PdAs2S6 (C2/m)

This crystal was modelled from PdSb2S6 (C2/m; itself made from Ta2PdSe6 by substitution) by replacing Sb by As.

Method
rev-vdW-DF2: plane-wave DFT (VASP), gave the structure

Computing times, on virtual CPUs of a shared server
Method | k-points | One run
rev-vdW-DF2 (VASP) | 9×9×9 | 2.7 min on 6 CPUs
One run is the wall time to compute the 9-atom cell from scratch, at fixed geometry with those k-points, plus any analysis of its bands, orbitals and charges, which differs between methods.

A machine-learned potential finds that this structure, once disturbed, distorts and gains at least 35 meV per atom. The density of states is a broadened average over interpolated bands, and can be 20% or more from the value at the Fermi level itself. The formation energy's elemental references include the S8 molecule.

Structure
{"space_group": "C2/m (No. 12)", "abc_angstrom": [10.678, 3.59, 9.655], "angles": [90, 105.72, 90], "sites": [["S", "4i", 0.2288, 0, 0.0568], ["S", "4i", 0.3607, 0, 0.4432], ["S", "4i", 0.0104, 0, 0.2458], ["Pd", "2a", 0, 0, 0], ["As", "4i", 0.3211, 0, 0.6634]]}

Properties
Property | rev-vdW-DF2
Formation energy (eV/atom) | −0.130
Volume per atom (Å³) | 19.79
Density of states at E_F (states/eV per atom) | 0.27

It has no band gap in rev-vdW-DF2, and the states at the Fermi level are mainly S p.